Magnetic moments of SrEu9Si6 (I4/m)

The starting structure is that of Sr9CaSi6 (I4/m), with the Sr on one of its sites replaced by Eu, and Ca replaced by Eu.

VASP relaxed the atoms and the lattice in PBE+U, with PBE PAW potentials (Si, Sr_sv, Eu), a 520 eV cutoff, Gaussian smearing of 0.1 eV, U = 6 eV on Eu f and 5×5×5 k-points along the computed cell's own vectors. The spins are collinear and spin–orbit coupling is left out, so no moment has an orbital part. An atom's moment is the part within a sphere round it, so the atoms' moments needn't add up to the cell's. In a test, a search of spin orders like the one below ended with antiparallel spins for three in four known antiferromagnets, and with parallel ones for seven in eight ferromagnets.

Computing times, on virtual CPUs of a shared Intel Xeon server
Method | k-points | Work | Runs | Total CPU time
PBE+U (VASP) | 5×5×5 | 1 cell of 16 atoms, relaxed | 6 | 92 h
A total includes any relaxation, mostly from another method's geometry, and further runs for band edges, spin states, other properties or references, whose cells and meshes can differ.

The PBE+U formation energy is against the pure elements, each relaxed by the same method, and has no fitted corrections. In a test on known compounds, such values lay typically 0.05 eV per atom from measured enthalpies, and over 0.18 in one case of ten. It doesn't show whether the crystal is stable against other compounds.

Net spin moment of the 16-atom cell: PBE+U gives 63.88 μB
Formation energy: PBE+U gives −0.431 eV/atom
Volume: PBE+U gives 30.46 Å³ per atom

In PBE+U the state given has parallel spins, and no gap or one of under 0.1 eV. Its spins started with sizes of 7 μB on Eu. The crystal was first relaxed from a start with parallel spins, and one other pattern of signs was then tried at that geometry. The first state is the one given. The other had antiparallel spins that don't cancel, with a net moment of 7.09 μB for this cell, and lay 5 meV per atom of Eu above it. So small a difference leaves the true order open. The relaxation kept the symmetry of the atoms and their starting spins. Any distortions of under 0.02 Å were then averaged out.

The crystal is tetragonal (I4/m). Its 16-atom cell in POSCAR format:
SrEu9Si6
1.0
-3.9655 3.9655 7.7475
3.9655 -3.9655 7.7475
3.9655 3.9655 -7.7475
Si Sr Eu
6 1 9
Direct
0.2494 0.2494 0
0.7506 0.7506 0
0.8907 0.3938 0.2845
0.1093 0.6062 0.7155
0.3938 0.1093 0.5031
0.6062 0.8907 0.4969
0 0 0
0.5 0.5 0
0.5335 0.0358 0.8574
0.1784 0.6761 0.1426
0.0358 0.1784 0.5023
0.6761 0.5335 0.4977
0.4665 0.9642 0.1426
0.8216 0.3239 0.8574
0.9642 0.8216 0.4977
0.3239 0.4665 0.5023

Spin moments in μB, in the same order of atoms:
PBE+U: −0.09 −0.09 −0.05 −0.05 −0.05 −0.05 0.00 6.75 6.74 6.74 6.74 6.74 6.74 6.74 6.74 6.74